Relaxed structures: W3NbS5Se3

In W3NbS5Se3, every W atom was replaced by Mo, Sn or Re. Each began in the structure of W3NbS5Se3, and the atoms and the lattice relaxed within its symmetry.

W3NbS5Se3 (P3m1), relaxed in r2SCAN+D3(BJ) (VASP):
{"group": "P3m1", "cell": {"a": 3.253, "c": 25.167}, "sites": [["Nb", "1a", 0, 0, 0.3845], ["S", "1a", 0, 0, 0.5655], ["S", "1a", 0, 0, 0.6873], ["S", "1c", "2/3", "1/3", 0.4462], ["S", "1c", "2/3", "1/3", 0.809], ["S", "1c", "2/3", "1/3", 0.9308], ["Se", "1a", 0, 0, 0.0551], ["Se", "1a", 0, 0, 0.1888], ["Se", "1c", "2/3", "1/3", 0.3148], ["W", "1a", 0, 0, 0.8699], ["W", "1c", "2/3", "1/3", 0.1219], ["W", "1c", "2/3", "1/3", 0.6264]]}

W3NbS5Se3 (P3m1), relaxed in optB88-vdW (CP2K):
{"group": "P3m1", "cell": {"a": 3.283, "c": 25.557}, "sites": [["Nb", "1a", 0, 0, 0.3863], ["S", "1a", 0, 0, 0.5663], ["S", "1a", 0, 0, 0.6874], ["S", "1c", "2/3", "1/3", 0.4479], ["S", "1c", "2/3", "1/3", 0.8082], ["S", "1c", "2/3", "1/3", 0.9293], ["Se", "1a", 0, 0, 0.0542], ["Se", "1a", 0, 0, 0.1877], ["Se", "1c", "2/3", "1/3", 0.3163], ["W", "1a", 0, 0, 0.8687], ["W", "1c", "2/3", "1/3", 0.1209], ["W", "1c", "2/3", "1/3", 0.6268]]}

Mo3NbS5Se3 (P3m1), relaxed in rev-vdW-DF2 (VASP):
{"group": "P3m1", "cell": {"a": 3.253, "c": 25.057}, "sites": [["Mo", "1a", 0, 0, 0.8697], ["Mo", "1c", "2/3", "1/3", 0.1214], ["Mo", "1c", "2/3", "1/3", 0.6268], ["Nb", "1a", 0, 0, 0.3849], ["S", "1a", 0, 0, 0.5653], ["S", "1a", 0, 0, 0.6883], ["S", "1c", "2/3", "1/3", 0.4475], ["S", "1c", "2/3", "1/3", 0.8082], ["S", "1c", "2/3", "1/3", 0.9312], ["Se", "1a", 0, 0, 0.0538], ["Se", "1a", 0, 0, 0.1891], ["Se", "1c", "2/3", "1/3", 0.314]]}

Mo3NbS5Se3 (P3m1), relaxed in optB88-vdW (CP2K):
{"group": "P3m1", "cell": {"a": 3.294, "c": 25.465}, "sites": [["Mo", "1a", 0, 0, 0.8686], ["Mo", "1c", "2/3", "1/3", 0.1206], ["Mo", "1c", "2/3", "1/3", 0.6272], ["Nb", "1a", 0, 0, 0.3864], ["S", "1a", 0, 0, 0.5664], ["S", "1a", 0, 0, 0.688], ["S", "1c", "2/3", "1/3", 0.4481], ["S", "1c", "2/3", "1/3", 0.8078], ["S", "1c", "2/3", "1/3", 0.9294], ["Se", "1a", 0, 0, 0.0537], ["Se", "1a", 0, 0, 0.1875], ["Se", "1c", "2/3", "1/3", 0.3163]]}

Sn3NbS5Se3 (P3m1), unstable to distortion according to a learned potential, relaxed in rev-vdW-DF2 (VASP):
{"group": "P3m1", "cell": {"a": 3.595, "c": 24.183}, "sites": [["Nb", "1a", 0, 0, 0.3841], ["S", "1a", 0, 0, 0.5567], ["S", "1a", 0, 0, 0.6911], ["S", "1c", "2/3", "1/3", 0.4429], ["S", "1c", "2/3", "1/3", 0.805], ["S", "1c", "2/3", "1/3", 0.9396], ["Se", "1a", 0, 0, 0.0495], ["Se", "1a", 0, 0, 0.1972], ["Se", "1c", "2/3", "1/3", 0.3149], ["Sn", "1a", 0, 0, 0.8717], ["Sn", "1c", "2/3", "1/3", 0.1232], ["Sn", "1c", "2/3", "1/3", 0.6241]]}

Sn3NbS5Se3 (P3m1), unstable to distortion according to a learned potential, relaxed in optB88-vdW (CP2K):
{"group": "P3m1", "cell": {"a": 3.664, "c": 24.279}, "sites": [["Nb", "1a", 0, 0, 0.3869], ["S", "1a", 0, 0, 0.5575], ["S", "1a", 0, 0, 0.6929], ["S", "1c", "2/3", "1/3", 0.4449], ["S", "1c", "2/3", "1/3", 0.8023], ["S", "1c", "2/3", "1/3", 0.9379], ["Se", "1a", 0, 0, 0.0479], ["Se", "1a", 0, 0, 0.1958], ["Se", "1c", "2/3", "1/3", 0.3174], ["Sn", "1a", 0, 0, 0.8695], ["Sn", "1c", "2/3", "1/3", 0.1217], ["Sn", "1c", "2/3", "1/3", 0.6254]]}

Re3NbS5Se3 (P3m1), unstable to distortion according to a learned potential, relaxed in rev-vdW-DF2 (VASP):
{"group": "P3m1", "cell": {"a": 3.309, "c": 24.134}, "sites": [["Nb", "1a", 0, 0, 0.3838], ["Re", "1a", 0, 0, 0.8703], ["Re", "1c", "2/3", "1/3", 0.1219], ["Re", "1c", "2/3", "1/3", 0.6267], ["S", "1a", 0, 0, 0.5658], ["S", "1a", 0, 0, 0.6869], ["S", "1c", "2/3", "1/3", 0.4481], ["S", "1c", "2/3", "1/3", 0.8101], ["S", "1c", "2/3", "1/3", 0.9312], ["Se", "1a", 0, 0, 0.0531], ["Se", "1a", 0, 0, 0.1906], ["Se", "1c", "2/3", "1/3", 0.3115]]}

Re3NbS5Se3 (P3m1), unstable to distortion according to a learned potential, relaxed in optB88-vdW (CP2K):
{"group": "P3m1", "cell": {"a": 3.347, "c": 24.544}, "sites": [["Nb", "1a", 0, 0, 0.3853], ["Re", "1a", 0, 0, 0.8691], ["Re", "1c", "2/3", "1/3", 0.1213], ["Re", "1c", "2/3", "1/3", 0.6272], ["S", "1a", 0, 0, 0.5675], ["S", "1a", 0, 0, 0.6864], ["S", "1c", "2/3", "1/3", 0.4486], ["S", "1c", "2/3", "1/3", 0.81], ["S", "1c", "2/3", "1/3", 0.9286], ["Se", "1a", 0, 0, 0.054], ["Se", "1a", 0, 0, 0.1884], ["Se", "1c", "2/3", "1/3", 0.3136]]}
